Crystal record: InGaYP3 (P63mc)

InGaYP3 was modelled from InGaAlN3 (P63mc; itself made from GaN by substitution) by replacing N by P, then replacing Al by Y.

How was it computed?
Our DFT code relaxed the cell in r2SCAN, with our DFT code's soft PAW datasets, plane waves to 500 eV, Gaussian smearing of 0.02 eV. That geometry also served for the hybrid HSE06 (our DFT code). A copy was also relaxed with PBEsol (our DFT code).

Computing times, on virtual CPUs of a shared Intel Xeon server
Method | k-points | One run
r2SCAN (our DFT code) | 8×8×2 | 2.4 min on 2 CPUs
PBEsol (our DFT code) | 8×8×2 | 3.3 min on 1 CPU
r2SCAN+rVV10 (our DFT code) | 8×8×2 | 3.2 min on 1 CPU
HSE12 (our DFT code) | 5×5×1 | 2.7 min on 2 CPUs
HSE06 (our DFT code) | 4×4×1 | 4.8 min on 1 CPU
One run is the wall time to compute the 12-atom cell from scratch, at fixed geometry with those k-points, plus any analysis of its bands, orbitals and charges, which differs between methods. Semilocal runs correct the energies, forces and stresses of HSE06 (our DFT code) for a coarse k-mesh, and a single run's time leaves them out.

The formation energy's elemental references include orthorhombic P. The HSE06 k-mesh is coarse, which can put its gap about 0.05 eV off.

What does the calculation predict?
Property | Method and value
Band gap (eV) | r2SCAN gives 0.98, HSE06 gives 1.37, PBEsol gives 0.62
Formation energy (eV/atom) | r2SCAN gives −0.626, PBEsol gives −0.451
Volume per atom (Å³) | r2SCAN gives 25.72, PBEsol gives 25.22
Harmonic-mean electron mass (m_e) | r2SCAN gives 0.115, HSE06 gives 0.122, PBEsol gives 0.094
Harmonic-mean hole mass (m_e) | r2SCAN gives 0.34, HSE06 gives 0.37, PBEsol gives 0.30
Highest TO phonon at Γ (cm⁻¹) | r2SCAN gives 366, PBEsol gives 360

In r2SCAN the gap is direct; the valence edge is mainly P p; the conduction edge is mainly Ga s and P s. GAM in the program VASP disagrees on the formation energy, giving −0.277 eV/atom.

What is known of its stability?
At 0 K, r2SCAN finds a vibration that is very soft or unstable.

Where are the atoms?
Hexagonal, P63mc (No. 186), with a = 4.133 Å, c = 20.865 Å
P 2b (2/3, 1/3, 0.2860), 2b (1/3, 2/3, 0.1369), 2b (1/3, 2/3, 0.4495)
Y 2b (1/3, 2/3, 0.0036)
Ga 2b (2/3, 1/3, 0.1718)
In 2b (1/3, 2/3, 0.3273)